Relaxed structures: ScIn3Ga4N8

In ScIn3Ga4N8, one In atom in 6 (site 2 of 3) was replaced by Zn or Hg. All runs used one cell of 32 atoms, in which the atoms and the lattice relaxed.

ScIn3Ga4N8 (Pm), relaxed in r2SCAN:
{"group": "Pm", "cell": {"a": 5.852, "b": 3.356, "c": 10.808, "beta": 90.09}, "sites": [["Ga", "1a", 0.3303, 0, 0.0016], ["Ga", "1a", 0.6581, 0, 0.2398], ["Ga", "1b", 0.1647, 0.5, 0.7598], ["Ga", "1b", 0.1743, 0.5, 0.2389], ["In", "1a", 0.33, 0, 0.499], ["In", "1a", 0.667, 0, 0.7565], ["In", "1b", 0.8413, 0.5, 0.4899], ["N", "1a", 0.3149, 0, 0.819], ["N", "1a", 0.331, 0, 0.2974], ["N", "1a", 0.6451, 0, 0.0607], ["N", "1a", 0.6695, 0, 0.559], ["N", "1b", 0.1664, 0.5, 0.5783], ["N", "1b", 0.1834, 0.5, 0.0604], ["N", "1b", 0.8355, 0.5, 0.2863], ["N", "1b", 0.8551, 0.5, 0.8213], ["Sc", "1b", 0.8332, 0.5, 0.0121]]}

ScIn3Ga4N8 (Pm), relaxed in PBEsol:
{"group": "Pm", "cell": {"a": 5.841, "b": 3.349, "c": 10.794, "beta": 90.12}, "sites": [["Ga", "1a", 0.1651, 0, 0.7596], ["Ga", "1a", 0.174, 0, 0.239], ["Ga", "1b", 0.3298, 0.5, 0.0016], ["Ga", "1b", 0.6585, 0.5, 0.24], ["In", "1a", 0.8413, 0, 0.4899], ["In", "1b", 0.3301, 0.5, 0.4986], ["In", "1b", 0.6671, 0.5, 0.7566], ["N", "1a", 0.1667, 0, 0.578], ["N", "1a", 0.182, 0, 0.0601], ["N", "1a", 0.8357, 0, 0.2868], ["N", "1a", 0.8553, 0, 0.8218], ["N", "1b", 0.3153, 0.5, 0.8189], ["N", "1b", 0.3312, 0.5, 0.2974], ["N", "1b", 0.6456, 0.5, 0.0605], ["N", "1b", 0.6696, 0.5, 0.5593], ["Sc", "1a", 0.8327, 0, 0.0119]]}

Zn substituting for In (site 2 of 3) in ScIn3Ga4N8 (Pm), 1 in 6, relaxed in r2SCAN:
32
Lattice="0 -6.6524 0 5.8071 -3.3262 -0.0108 -0.0197 3.3262 10.8179" pbc="T T T"
Ga 3.879 -6.652 -0.002
N 3.969 -3.326 1.945
N 3.917 -6.652 1.969
N 0.864 -5.05 1.989
N 0.864 -1.602 1.989
Ga 4.838 -8.313 2.593
Zn 1.923 -6.652 2.632
Ga 4.838 -4.992 2.593
In 1.927 -3.326 2.637
N 4.825 -4.99 4.551
N 4.825 -1.663 4.551
N 1.911 0 4.633
N 1.913 -3.326 4.761
In 3.849 -6.652 5.402
In 3.883 -3.326 5.437
In 0.924 -5.015 5.488
In 0.924 -1.637 5.488
N 3.874 -3.326 7.595
N 3.865 0 7.585
N 0.941 -1.659 7.681
N 0.941 1.659 7.681
Ga 4.792 -4.99 8.228
Ga 1.963 -3.326 8.207
Ga 4.792 -1.662 8.228
Ga 1.961 0 8.229
N 2.041 -3.326 10.128
N 4.74 -4.989 10.159
N 4.74 -1.664 10.159
N 2.034 0 10.164
Sc 0.963 -1.679 10.747
Sc 0.963 1.679 10.747
Ga 3.875 0 10.789

Zn substituting for In (site 2 of 3) in ScIn3Ga4N8 (Pm), 1 in 6, relaxed in PBEsol:
32
Lattice="0 -6.6372 0 5.7931 -3.3186 -0.0119 -0.0218 3.3186 10.8073" pbc="T T T"
Ga 3.873 -6.637 -0.001
N 3.956 -3.319 1.943
N 3.898 -6.637 1.969
N 0.862 -5.043 1.985
N 0.862 -1.595 1.985
Ga 4.823 -8.293 2.59
Zn 1.919 -6.637 2.622
Ga 4.823 -4.982 2.59
In 1.918 -3.319 2.63
N 4.811 -4.979 4.548
N 4.811 -1.658 4.548
N 1.905 0 4.616
N 1.907 -3.319 4.751
In 3.836 -6.637 5.403
In 3.872 -3.319 5.435
In 0.921 -5.005 5.482
In 0.921 -1.632 5.482
N 3.862 -3.319 7.587
N 3.854 0 7.578
N 0.937 -1.655 7.667
N 0.937 1.655 7.667
Ga 4.782 -4.979 8.219
Ga 1.954 -3.319 8.197
Ga 4.782 -1.659 8.219
Ga 1.952 0 8.221
N 2.031 -3.319 10.119
N 4.736 -4.977 10.151
N 4.736 -1.66 10.151
N 2.025 0 10.157
Sc 0.962 -1.675 10.742
Sc 0.962 1.675 10.742
Ga 3.867 0 10.779

Hg substituting for In (site 2 of 3) in ScIn3Ga4N8 (Pm), 1 in 6, relaxed in r2SCAN:
32
Lattice="0 -6.6865 0 5.8684 -3.3432 -0.0197 -0.0362 3.3432 10.8799" pbc="T T T"
N 4.085 -6.686 1.911
N 0.776 -4.948 1.916
N 3.996 -3.343 1.949
N 0.776 -1.739 1.916
Ga 4.87 -8.363 2.613
Ga 4.87 -5.01 2.613
Hg 1.959 -6.687 2.654
In 1.947 -3.343 2.666
N 4.864 -5.015 4.572
N 4.864 -1.672 4.572
N 1.918 -3.343 4.794
N 1.911 0 4.88
In 3.904 -6.687 5.451
In 3.905 -3.343 5.454
In 0.896 -5.008 5.561
In 0.896 -1.679 5.561
N 3.907 -3.343 7.628
N 3.906 0 7.632
N 0.939 -1.677 7.76
N 0.939 1.677 7.76
Ga 4.829 -5.02 8.266
Ga 1.988 -3.343 8.262
Ga 4.829 -1.666 8.266
Ga 1.983 0 8.254
N 4.78 -5.023 10.194
N 2.078 -3.343 10.188
N 4.78 -1.663 10.194
N 2.06 0 10.196
Sc 0.963 -1.678 10.746
Sc 0.963 1.678 10.746
Ga 3.92 -3.343 10.828
Ga 3.902 0 10.835

Hg substituting for In (site 2 of 3) in ScIn3Ga4N8 (Pm), 1 in 6, relaxed in PBEsol:
32
Lattice="0 -6.6701 0 5.8529 -3.335 -0.023 -0.0423 3.335 10.8672" pbc="T T T"
N 4.061 -6.67 1.911
N 0.771 -4.939 1.913
N 3.98 -3.335 1.947
N 0.771 -1.731 1.913
Ga 4.851 -8.341 2.611
Hg 1.948 -6.67 2.634
Ga 4.851 -4.999 2.611
In 1.937 -3.335 2.661
N 4.846 -5.003 4.569
N 4.846 -1.667 4.569
N 1.91 -3.335 4.784
N 1.902 0 4.844
In 3.886 -6.67 5.448
In 3.891 -3.335 5.452
In 0.893 -4.998 5.552
In 0.893 -1.672 5.552
N 3.893 -3.335 7.618
N 3.889 0 7.621
N 0.932 -1.672 7.742
N 0.932 1.672 7.742
Ga 1.976 -3.335 8.249
Ga 1.971 0 8.245
Ga 4.815 -5.008 8.253
Ga 4.815 -1.662 8.253
N 4.773 -5.011 10.183
N 2.066 -3.335 10.175
N 4.773 -1.659 10.183
N 2.046 0 10.187
Sc 0.96 -1.675 10.742
Sc 0.96 1.675 10.742
Ga 3.91 -3.335 10.814
Ga 3.891 0 10.822
